In2Ga2S3Te (P3m1)

The starting structure is that of GaS (P6_3/mmc), with 1/2 of the Ga replaced by In and 1/4 of the S replaced by Te in one ordered arrangement.

Method
The geometry is from r2SCAN+D3(BJ) (our DFT code, 500 eV cutoff) under symmetry constraints. Values from the hybrid HSE06+D3(BJ) (our DFT code) and rVV10 (our DFT code) follow a separate relaxation.

Computing times, on virtual CPUs of a shared AMD EPYC server
Method | k-points | One run
r2SCAN+D3(BJ) (our DFT code) | 11×11×2 | 73 s on 1 CPU
r2SCAN+D3(BJ) (VASP) | 11×11×2 | not given
rVV10 (our DFT code) | 11×11×2 | 49 s on 1 CPU
LAK (VASP) | 11×11×2 | not given
HLE17 (VASP) | 11×11×2 | not given
HISS+SOC (our DFT code) | 6×6×1 | 3 min on 4 CPUs
HSE06+D3(BJ) (our DFT code) | 10×10×2 | 56 s on 6 CPUs
One run is the wall time to compute the 8-atom cell from scratch, at fixed geometry with those k-points, plus any analysis of its bands, orbitals and charges, which differs between methods.

Spin-orbit coupling is left out of the properties listed below, though the crystal holds Te. The formation energy's elemental references include the S8 molecule. HSE06+D3(BJ) (our DFT code): In tests on layered crystals, this functional made a layer's own lattice about 1% too small, and put the layers about 3% too close.

Structure
The crystal is trigonal (P3m1). Its primitive cell in fractional coordinates:
a, b, c = 3.854, 3.854, 16.298 Å; α, β, γ = 90°, 90°, 120°
S 0.6667 0.3333 0.9033
S 0 0 0.0906
S 0.6667 0.3333 0.6124
Ga 0.6667 0.3333 0.3225
Ga 0 0 0.671
In 0 0 0.8319
In 0.6667 0.3333 0.1627
Te 0 0 0.4056

Stability
At 0 K, r2SCAN+D3(BJ) finds no imaginary vibration at the zone centre.

Properties
Property | Method and value
Band gap (eV) | r2SCAN+D3(BJ) gives 0.76, HSE06+D3(BJ) gives 1.12, rVV10 gives 0.17
Formation energy (eV/atom) | r2SCAN+D3(BJ) gives −0.648, HSE06+D3(BJ) gives −0.620, rVV10 gives −0.537
Volume per atom (Å³) | r2SCAN+D3(BJ) gives 26.21, HSE06+D3(BJ) gives 25.10, rVV10 gives 27.23
Bulk modulus (GPa) | rVV10 gives 31
Harmonic-mean electron mass (m_e) | r2SCAN+D3(BJ) gives 0.195, HSE06+D3(BJ) gives 0.186

In r2SCAN+D3(BJ) the gap is direct; the valence edge is mainly Te p.